Relaxed structures: Ba2TiSnO6

In Ba2TiSnO6, a fraction x of the Ba atoms was replaced by Pb. Every composition used one cell of 10 atoms with 2 of these sites, and the atoms and the lattice relaxed.

Ba2TiSnO6 (Fm-3m), relaxed in PBE+U (VASP):
{"group": "Fm-3m", "cell": {"a": 8.215}, "sites": [["Ba", "8c", 0.25, 0.25, 0.25], ["O", "24e", 0, 0, 0.2557], ["Sn", "4a", 0, 0, 0], ["Ti", "4b", 0, 0, 0.5]]}

BaPbTiSnO6 (F-43m), unstable to distortion according to a learned potential, relaxed in PBE (GPAW):
{"group": "F-43m", "cell": {"a": 8.143}, "sites": [["Ba", "4a", 0, 0, 0], ["O", "24g", 0.0058, 0.25, 0.25], ["Pb", "4b", 0, 0, 0.5], ["Sn", "4d", 0.25, 0.25, 0.75], ["Ti", "4c", 0.25, 0.25, 0.25]]}

BaPbTiSnO6 (F-43m), unstable to distortion according to a learned potential, relaxed in PBE+U (VASP):
{"group": "F-43m", "cell": {"a": 8.164}, "sites": [["Ba", "4a", 0, 0, 0], ["O", "24g", 0.0055, 0.25, 0.75], ["Pb", "4b", 0, 0, 0.5], ["Sn", "4c", 0.25, 0.25, 0.25], ["Ti", "4d", 0.25, 0.25, 0.75]]}

BaPbTiSnO6 (F-43m), unstable to distortion according to a learned potential, relaxed in MS2 (VASP):
{"group": "F-43m", "cell": {"a": 8.054}, "sites": [["Ba", "4b", 0, 0, 0.5], ["O", "24g", 0.0056, 0.25, 0.25], ["Pb", "4a", 0, 0, 0], ["Sn", "4d", 0.25, 0.25, 0.75], ["Ti", "4c", 0.25, 0.25, 0.25]]}

BaPbTiSnO6 (F-43m), unstable to distortion according to a learned potential, relaxed in LDA (SIESTA):
{"group": "F-43m", "cell": {"a": 7.998}, "sites": [["Ba", "4a", 0, 0, 0], ["O", "24g", 0.0073, 0.25, 0.25], ["Pb", "4b", 0, 0, 0.5], ["Sn", "4d", 0.25, 0.25, 0.75], ["Ti", "4c", 0.25, 0.25, 0.25]]}

Pb2TiSnO6 (Fm-3m), unstable to distortion according to a learned potential, relaxed in MS2 (VASP):
{"group": "Fm-3m", "cell": {"a": 7.985}, "sites": [["O", "24e", 0, 0, 0.2554], ["Pb", "8c", 0.25, 0.25, 0.25], ["Sn", "4a", 0, 0, 0], ["Ti", "4b", 0, 0, 0.5]]}

Pb2TiSnO6 (Fm-3m), unstable to distortion according to a learned potential, relaxed in LDA (SIESTA):
{"group": "Fm-3m", "cell": {"a": 7.949}, "sites": [["O", "24e", 0, 0, 0.2571], ["Pb", "8c", 0.25, 0.25, 0.25], ["Sn", "4a", 0, 0, 0], ["Ti", "4b", 0, 0, 0.5]]}
